Relaxed structures: Sr6S5Se

In Sr6S5Se, a fraction x of the S atoms was replaced by Te. Every composition used one cell of 12 atoms with 5 of these sites, and the atoms and the lattice relaxed.

Sr6S5Se (C2/m), relaxed in SCAN+rVV10 (VASP):
{"group": "C2/m", "cell": {"a": 7.419, "b": 12.852, "c": 7.423, "beta": 109.46}, "sites": [["S", "2d", 0, 0.5, 0.5], ["S", "4g", 0, 0.3333, 0], ["S", "4h", 0, 0.166, 0.5], ["Se", "2a", 0, 0, 0], ["Sr", "4i", 0.2454, 0.5, 0.2533], ["Sr", "8j", 0.2467, 0.3306, 0.7477]]}

Sr6S5Se (C2/m), relaxed in optB88-vdW (CP2K):
{"group": "C2/m", "cell": {"a": 7.462, "b": 12.924, "c": 7.461, "beta": 109.48}, "sites": [["S", "2d", 0, 0.5, 0.5], ["S", "4g", 0, 0.3333, 0], ["S", "4h", 0, 0.1659, 0.5], ["Se", "2a", 0, 0, 0], ["Sr", "4i", 0.2455, 0.5, 0.2537], ["Sr", "8j", 0.2461, 0.3304, 0.7477]]}

Sr6Te2S3Se (C2), relaxed in PBEsol (our DFT code):
{"group": "C2", "cell": {"a": 7.643, "b": 13.223, "c": 7.593, "beta": 109.14}, "sites": [["S", "2a", 0, 0.6663, 0], ["S", "2b", 0, 0.4984, 0.5], ["S", "2b", 0, 0.8338, 0.5], ["Se", "2a", 0, 0.0035, 0], ["Sr", "4c", 0.2222, 0.661, 0.7481], ["Sr", "4c", 0.23, 0.8394, 0.254], ["Sr", "4c", 0.2451, 0.4996, 0.2532], ["Te", "2a", 0, 0.3279, 0], ["Te", "2b", 0, 0.1701, 0.5]]}

Sr6Te2S3Se (C2), relaxed in r2SCAN+D3(BJ)-ATM (our DFT code):
{"group": "C2", "cell": {"a": 7.704, "b": 13.337, "c": 7.66, "beta": 109.15}, "sites": [["S", "2a", 0, 0.6663, 0], ["S", "2b", 0, 0.4988, 0.5], ["S", "2b", 0, 0.8337, 0.5], ["Se", "2a", 0, 0.0029, 0], ["Sr", "4c", 0.2229, 0.6611, 0.7486], ["Sr", "4c", 0.2303, 0.8393, 0.2542], ["Sr", "4c", 0.2453, 0.4997, 0.2531], ["Te", "2a", 0, 0.3284, 0], ["Te", "2b", 0, 0.1698, 0.5]]}

Sr6Te2S3Se (C2), relaxed in HSE06 (VASP):
{"group": "C2", "cell": {"a": 7.735, "b": 13.399, "c": 7.687, "beta": 109.12}, "sites": [["S", "2a", 0, 0.6662, 0], ["S", "2b", 0, 0.4993, 0.5], ["S", "2b", 0, 0.8336, 0.5], ["Se", "2a", 0, 0.0025, 0], ["Sr", "4c", 0.2229, 0.6611, 0.7492], ["Sr", "4c", 0.2303, 0.8393, 0.2547], ["Sr", "4c", 0.2451, 0.4997, 0.2532], ["Te", "2a", 0, 0.3286, 0], ["Te", "2b", 0, 0.1698, 0.5]]}

Sr6Te3S2Se (C2), relaxed in r2SCAN (our DFT code):
{"group": "C2", "cell": {"a": 7.885, "b": 13.64, "c": 7.823, "beta": 109.03}, "sites": [["S", "2a", 0, 0.3327, 0], ["S", "2b", 0, 0.1673, 0.5], ["Se", "2a", 0, 0.9987, 0], ["Sr", "4c", 0.2198, 0.1692, 0.2475], ["Sr", "4c", 0.2332, 0.3313, 0.7564], ["Sr", "4c", 0.2415, 0.9995, 0.7557], ["Te", "2a", 0, 0.6667, 0], ["Te", "2b", 0, 0.504, 0.5], ["Te", "2b", 0, 0.8305, 0.5]]}

Sr6Te3S2Se (C2), relaxed in SCAN+rVV10 (VASP):
{"group": "C2", "cell": {"a": 7.858, "b": 13.582, "c": 7.79, "beta": 109.06}, "sites": [["S", "2a", 0, 0.3333, 0], ["S", "2b", 0, 0.1669, 0.5], ["Se", "2a", 0, 0.9981, 0], ["Sr", "4c", 0.2194, 0.1691, 0.2468], ["Sr", "4c", 0.2329, 0.3315, 0.7563], ["Sr", "4c", 0.2415, 0.9995, 0.7556], ["Te", "2a", 0, 0.6668, 0], ["Te", "2b", 0, 0.5043, 0.5], ["Te", "2b", 0, 0.8302, 0.5]]}

Sr6Te3S2Se (C2), relaxed in r2SCAN+D3(BJ)-ATM (our DFT code):
{"group": "C2", "cell": {"a": 7.846, "b": 13.567, "c": 7.784, "beta": 109.06}, "sites": [["S", "2a", 0, 0.3332, 0], ["S", "2b", 0, 0.1671, 0.5], ["Se", "2a", 0, 0.9983, 0], ["Sr", "4c", 0.2196, 0.1692, 0.247], ["Sr", "4c", 0.2331, 0.3314, 0.7561], ["Sr", "4c", 0.2415, 0.9994, 0.7556], ["Te", "2a", 0, 0.6668, 0], ["Te", "2b", 0, 0.5043, 0.5], ["Te", "2b", 0, 0.8303, 0.5]]}

Sr6Te3S2Se (C2), relaxed in optB88-vdW (CP2K):
{"group": "C2", "cell": {"a": 7.867, "b": 13.617, "c": 7.818, "beta": 109.11}, "sites": [["S", "2a", 0, 0.3336, 0], ["S", "2b", 0, 0.1669, 0.5], ["Se", "2a", 0, 0.9981, 0], ["Sr", "4c", 0.2203, 0.1693, 0.2472], ["Sr", "4c", 0.2332, 0.3313, 0.7556], ["Sr", "4c", 0.2421, 0.9994, 0.7552], ["Te", "2a", 0, 0.6668, 0], ["Te", "2b", 0, 0.5042, 0.5], ["Te", "2b", 0, 0.8304, 0.5]]}

Sr6Te4SSe (C2/m), relaxed in r2SCAN (our DFT code):
{"group": "C2/m", "cell": {"a": 8.005, "b": 13.876, "c": 8.004, "beta": 110.0}, "sites": [["S", "2d", 0, 0.5, 0.5], ["Se", "2a", 0, 0, 0], ["Sr", "4i", 0.2452, 0.5, 0.2528], ["Sr", "8j", 0.246, 0.3467, 0.7467], ["Te", "4g", 0, 0.3298, 0], ["Te", "4h", 0, 0.1689, 0.5]]}

Sr6Te4SSe (C2/m), relaxed in r2SCAN+D3(BJ)-ATM (our DFT code):
{"group": "C2/m", "cell": {"a": 7.963, "b": 13.804, "c": 7.961, "beta": 109.99}, "sites": [["S", "2d", 0, 0.5, 0.5], ["Se", "2a", 0, 0, 0], ["Sr", "4i", 0.2451, 0.5, 0.2527], ["Sr", "8j", 0.246, 0.3467, 0.7466], ["Te", "4g", 0, 0.3295, 0], ["Te", "4h", 0, 0.1691, 0.5]]}

Sr6Te5Se (C2/m), relaxed in r2SCAN+D3(BJ)-ATM (our DFT code):
{"group": "C2/m", "cell": {"a": 8.087, "b": 14.002, "c": 8.082, "beta": 109.5}, "sites": [["Se", "2a", 0, 0, 0], ["Sr", "4i", 0.241, 0, 0.7549], ["Sr", "8j", 0.2429, 0.1615, 0.2444], ["Te", "2d", 0, 0.5, 0.5], ["Te", "4g", 0, 0.3336, 0], ["Te", "4h", 0, 0.169, 0.5]]}

Sr6Te5Se (C2/m), relaxed in optB88-vdW (CP2K):
{"group": "C2/m", "cell": {"a": 8.099, "b": 14.022, "c": 8.095, "beta": 109.49}, "sites": [["Se", "2a", 0, 0, 0], ["Sr", "4i", 0.2417, 0, 0.7543], ["Sr", "8j", 0.2432, 0.1618, 0.2447], ["Te", "2d", 0, 0.5, 0.5], ["Te", "4g", 0, 0.3335, 0], ["Te", "4h", 0, 0.1689, 0.5]]}
